Relaxed structures: CuAlS2

Biaxial strain was applied to CuAlS2 in the (110) plane. Positive strain is tensile. The atoms and the rest of the lattice relaxed, so that the only stress is the imposed one.

CuAlS2 (I-42d), relaxed in HISS (our DFT code):
{"group": "I-42d", "cell": {"a": 5.328, "c": 10.442}, "sites": [["Al", "4b", 0, 0, 0.5], ["Cu", "4a", 0, 0, 0], ["S", "8d", 0.2368, 0.25, 0.625]]}

CuAlS2 (I-42d), -3% biaxial strain in the (110) plane, relaxed in HSE06 (our DFT code):
{"group": "Fdd2", "cell": {"a": 7.326, "b": 7.744, "c": 10.162}, "sites": [["Al", "8a", 0, 0, 0.7517], ["Cu", "8a", 0, 0, 0.2542], ["S", "16b", 0.0039, 0.2439, 0.8721]]}

CuAlS2 (I-42d), -3% biaxial strain in the (110) plane, relaxed in PBEsol (our DFT code):
{"group": "Fdd2", "cell": {"a": 7.207, "b": 7.634, "c": 10.148}, "sites": [["Al", "8a", 0, 0, 0.7476], ["Cu", "8a", 0, 0, 0.246], ["S", "16b", 0.0001, 0.2491, 0.6282]]}

CuAlS2 (I-42d), -3% biaxial strain in the (110) plane, relaxed in r2SCAN (our DFT code):
{"group": "Fdd2", "cell": {"a": 7.263, "b": 7.681, "c": 10.163}, "sites": [["Al", "8a", 0, 0, 0.7518], ["Cu", "8a", 0, 0, 0.2542], ["S", "16b", 0.0019, 0.2463, 0.872]]}

CuAlS2 (I-42d), -3% biaxial strain in the (110) plane, relaxed in HISS (our DFT code):
{"group": "Fdd2", "cell": {"a": 7.31, "b": 7.724, "c": 10.129}, "sites": [["Al", "8a", 0, 0, 0.7483], ["Cu", "8a", 0, 0, 0.2459], ["S", "16b", 0.0046, 0.2568, 0.1279]]}

CuAlS2 (I-42d), -1.5% biaxial strain in the (110) plane, relaxed in HSE06 (our DFT code):
{"group": "Fdd2", "cell": {"a": 7.44, "b": 7.645, "c": 10.319}, "sites": [["Al", "8a", 0, 0, 0.7508], ["Cu", "8a", 0, 0, 0.252], ["S", "16b", 0.0048, 0.2441, 0.8736]]}

CuAlS2 (I-42d), -1.5% biaxial strain in the (110) plane, relaxed in PBEsol (our DFT code):
{"group": "Fdd2", "cell": {"a": 7.319, "b": 7.529, "c": 10.305}, "sites": [["Al", "8a", 0, 0, 0.7489], ["Cu", "8a", 0, 0, 0.2481], ["S", "16b", 0.0003, 0.2508, 0.1265]]}

CuAlS2 (I-42d), -1.5% biaxial strain in the (110) plane, relaxed in r2SCAN (our DFT code):
{"group": "Fdd2", "cell": {"a": 7.376, "b": 7.581, "c": 10.32}, "sites": [["Al", "8a", 0, 0, 0.7491], ["Cu", "8a", 0, 0, 0.2481], ["S", "16b", 0.0027, 0.2535, 0.1264]]}

CuAlS2 (I-42d), -1.5% biaxial strain in the (110) plane, relaxed in HISS (our DFT code):
{"group": "Fdd2", "cell": {"a": 7.423, "b": 7.626, "c": 10.285}, "sites": [["Al", "8a", 0, 0, 0.7508], ["Cu", "8a", 0, 0, 0.2519], ["S", "16b", 0.0056, 0.2433, 0.8737]]}

CuAlS2 (I-42d), +1.5% biaxial strain in the (110) plane, relaxed in HSE06 (our DFT code):
{"group": "Fdd2", "cell": {"a": 7.47, "b": 7.666, "c": 10.633}, "sites": [["Al", "8a", 0, 0, 0.5007], ["Cu", "8a", 0, 0, 0.0016], ["S", "16b", 0.0057, 0.2431, 0.6239]]}

CuAlS2 (I-42d), +1.5% biaxial strain in the (110) plane, relaxed in PBEsol (our DFT code):
{"group": "Fdd2", "cell": {"a": 7.338, "b": 7.541, "c": 10.619}, "sites": [["Al", "8a", 0, 0, 0.5009], ["Cu", "8a", 0, 0, 0.0018], ["S", "16b", 0.0006, 0.2487, 0.6237]]}

CuAlS2 (I-42d), +1.5% biaxial strain in the (110) plane, relaxed in r2SCAN (our DFT code):
{"group": "Fdd2", "cell": {"a": 7.403, "b": 7.6, "c": 10.634}, "sites": [["Al", "8a", 0, 0, 0.5007], ["Cu", "8a", 0, 0, 0.0017], ["S", "16b", 0.0033, 0.2457, 0.6238]]}

CuAlS2 (I-42d), +1.5% biaxial strain in the (110) plane, relaxed in HISS (our DFT code):
{"group": "Fdd2", "cell": {"a": 7.453, "b": 7.649, "c": 10.598}, "sites": [["Al", "8a", 0, 0, 0.5007], ["Cu", "8a", 0, 0, 0.0016], ["S", "16b", 0.0066, 0.2423, 0.6239]]}

CuAlS2 (I-42d), +3% biaxial strain in the (110) plane, relaxed in HSE06 (our DFT code):
{"group": "Fdd2", "cell": {"a": 7.395, "b": 7.779, "c": 10.79}, "sites": [["Al", "8a", 0, 0, 0.5013], ["Cu", "8a", 0, 0, 0.0028], ["S", "16b", 0.0058, 0.2419, 0.623]]}

CuAlS2 (I-42d), +3% biaxial strain in the (110) plane, relaxed in PBEsol (our DFT code):
{"group": "Fdd2", "cell": {"a": 7.255, "b": 7.653, "c": 10.776}, "sites": [["Al", "8a", 0, 0, 0.4984], ["Cu", "8a", 0, 0, 0.9967], ["S", "16b", 0.0005, 0.252, 0.8774]]}

CuAlS2 (I-42d), +3% biaxial strain in the (110) plane, relaxed in r2SCAN (our DFT code):
{"group": "Fdd2", "cell": {"a": 7.327, "b": 7.713, "c": 10.792}, "sites": [["Al", "8a", 0, 0, 0.5013], ["Cu", "8a", 0, 0, 0.0031], ["S", "16b", 0.0033, 0.2448, 0.6228]]}

CuAlS2 (I-42d), +3% biaxial strain in the (110) plane, relaxed in HISS (our DFT code):
{"group": "Fdd2", "cell": {"a": 7.38, "b": 7.762, "c": 10.755}, "sites": [["Al", "8a", 0, 0, 0.5013], ["Cu", "8a", 0, 0, 0.0027], ["S", "16b", 0.0066, 0.241, 0.623]]}

CuAlS2 (I-42d), +3% biaxial strain in the (110) plane, relaxed in LDA (CP2K):
{"group": "Fdd2", "cell": {"a": 7.2, "b": 7.591, "c": 10.678}, "sites": [["Al", "8a", 0, 0, 0.5014], ["Cu", "8a", 0, 0, 0.0033], ["S", "16b", 0.0004, 0.2481, 0.6226]]}

CuAlS2 (I-42d), +3% biaxial strain in the (110) plane, other dimensions held, relaxed in HSE06 (our DFT code):
{"group": "Fdd2", "cell": {"a": 7.553, "b": 7.779, "c": 10.79}, "sites": [["Al", "8a", 0, 0, 0.5009], ["Cu", "8a", 0, 0, 0.0011], ["S", "16b", 0.0071, 0.2416, 0.624]]}

CuAlS2 (I-42d), +3% biaxial strain in the (110) plane, other dimensions held, relaxed in PBEsol (our DFT code):
{"group": "Fdd2", "cell": {"a": 7.43, "b": 7.653, "c": 10.776}, "sites": [["Al", "8a", 0, 0, 0.4991], ["Cu", "8a", 0, 0, 0.9985], ["S", "16b", 0.0015, 0.2522, 0.8762]]}

CuAlS2 (I-42d), +3% biaxial strain in the (110) plane, other dimensions held, relaxed in r2SCAN (our DFT code):
{"group": "Fdd2", "cell": {"a": 7.488, "b": 7.713, "c": 10.792}, "sites": [["Al", "8a", 0, 0, 0.5009], ["Cu", "8a", 0, 0, 0.0014], ["S", "16b", 0.0044, 0.2445, 0.6239]]}

CuAlS2 (I-42d), +3% biaxial strain in the (110) plane, other dimensions held, relaxed in HISS (our DFT code):
{"group": "Fdd2", "cell": {"a": 7.536, "b": 7.762, "c": 10.755}, "sites": [["Al", "8a", 0, 0, 0.5009], ["Cu", "8a", 0, 0, 0.0011], ["S", "16b", 0.008, 0.2407, 0.624]]}
